Relaxed structures from a DFT study of SiGe (F-43m) with Sb on 1.56% of the Ge sites (3.7×10²⁰ cm⁻³); ordered alloy, periodic array of neutral dopants, at the undoped r2SCAN lattice

They can include metastable forms, forms that only their symmetry keeps from distorting, and reference structures, such as a clean host or a free molecule. Many lattices were held, and may come from another functional.

A doped cell (63 Ge, 1 Sb and 64 Si atoms), relaxed in r2SCAN on the undoped crystal's lattice:
128
Lattice="0 11.0936 11.0936 11.0936 0 11.0936 11.0936 11.0936 0" pbc="T T T"
Sb 0 0 0
Si 4.172 4.172 1.394
Si 6.922 6.922 1.394
Si 1.484 1.484 1.484
Si 9.609 9.609 1.484
Si 4.172 1.394 4.172
Si 1.394 4.172 4.172
Si 6.932 4.161 4.161
Si 4.161 6.932 4.161
Si 9.7 6.922 4.172
Si 6.922 9.7 4.172
Si 12.48 9.708 4.173
Si 9.708 12.48 4.173
Ge 5.547 5.547 5.547
Ge 8.32 8.32 5.55
Ge 11.094 11.094 5.555
Ge 13.867 13.867 5.55
Si 6.922 1.394 6.922
Si 4.161 4.161 6.932
Si 9.7 4.172 6.922
Si 1.394 6.922 6.922
Si 6.932 6.932 6.932
Si 12.479 6.935 6.935
Si 4.172 9.7 6.922
Si 9.705 9.705 6.937
Si 15.253 9.708 6.935
Si 6.935 12.479 6.935
Si 12.482 12.482 6.937
Si 9.708 15.253 6.935
Ge 8.32 5.55 8.32
Ge 5.55 8.32 8.32
Ge 11.095 8.321 8.321
Ge 8.321 11.095 8.321
Ge 13.867 11.092 8.321
Ge 11.092 13.867 8.321
Ge 16.637 13.867 8.32
Ge 13.867 16.637 8.32
Si 9.609 1.484 9.609
Si 1.484 9.609 9.609
Si 6.922 4.172 9.7
Si 12.48 4.173 9.708
Si 4.172 6.922 9.7
Si 9.705 6.937 9.705
Si 15.253 6.935 9.708
Si 6.937 9.705 9.705
Si 12.48 9.707 9.707
Si 18.015 9.708 9.708
Si 4.173 12.48 9.708
Si 9.707 12.48 9.707
Si 15.25 12.482 9.705
Si 6.935 15.253 9.708
Si 12.482 15.25 9.705
Si 9.708 18.015 9.708
Ge 11.094 5.555 11.094
Ge 8.321 8.321 11.095
Ge 13.867 8.321 11.092
Ge 5.555 11.094 11.094
Ge 11.094 11.094 11.094
Ge 16.632 11.094 11.094
Ge 8.321 13.867 11.092
Ge 13.867 13.867 11.095
Ge 19.384 13.897 11.109
Ge 11.094 16.632 11.094
Ge 16.64 16.64 11.098
Ge 13.897 19.384 11.109
Si 9.708 4.173 12.48
Si 6.935 6.935 12.479
Si 12.482 6.937 12.482
Si 4.173 9.708 12.48
Si 9.707 9.707 12.48
Si 15.25 9.705 12.482
Si 6.937 12.482 12.482
Si 12.48 12.48 12.48
Si 18.015 12.48 12.48
Si 9.705 15.25 12.482
Si 15.253 15.253 12.479
Si 12.48 18.015 12.48
Ge 13.867 5.55 13.867
Ge 11.092 8.321 13.867
Ge 16.637 8.32 13.867
Ge 8.321 11.092 13.867
Ge 13.867 11.095 13.867
Ge 19.384 11.109 13.897
Ge 5.55 13.867 13.867
Ge 11.095 13.867 13.867
Ge 16.637 13.87 13.87
Ge 22.172 13.897 13.897
Ge 8.32 16.637 13.867
Ge 13.87 16.637 13.87
Ge 19.411 16.644 13.87
Ge 11.109 19.384 13.897
Ge 16.644 19.411 13.87
Ge 13.897 22.172 13.897
Si 9.708 6.935 15.253
Si 6.935 9.708 15.253
Si 12.482 9.705 15.25
Si 9.705 12.482 15.25
Si 15.253 12.479 15.253
Si 12.479 15.253 15.253
Si 18.027 15.254 15.254
Si 15.254 18.027 15.254
Ge 13.867 8.32 16.637
Ge 11.094 11.094 16.632
Ge 16.64 11.098 16.64
Ge 8.32 13.867 16.637
Ge 13.87 13.87 16.637
Ge 19.411 13.87 16.644
Ge 11.098 16.64 16.64
Ge 16.64 16.64 16.64
Ge 22.182 16.64 16.64
Ge 13.87 19.411 16.644
Ge 19.411 19.411 16.637
Ge 16.64 22.182 16.64
Si 9.708 9.708 18.015
Si 12.48 12.48 18.015
Si 15.254 15.254 18.027
Si 18.027 18.027 18.027
Ge 13.897 11.109 19.384
Ge 11.109 13.897 19.384
Ge 16.644 13.87 19.411
Ge 13.87 16.644 19.411
Ge 19.411 16.637 19.411
Ge 16.637 19.411 19.411
Ge 22.172 19.384 19.384
Ge 19.384 22.172 19.384
Ge 13.897 13.897 22.172
Ge 16.64 16.64 22.182
Ge 19.384 19.384 22.172
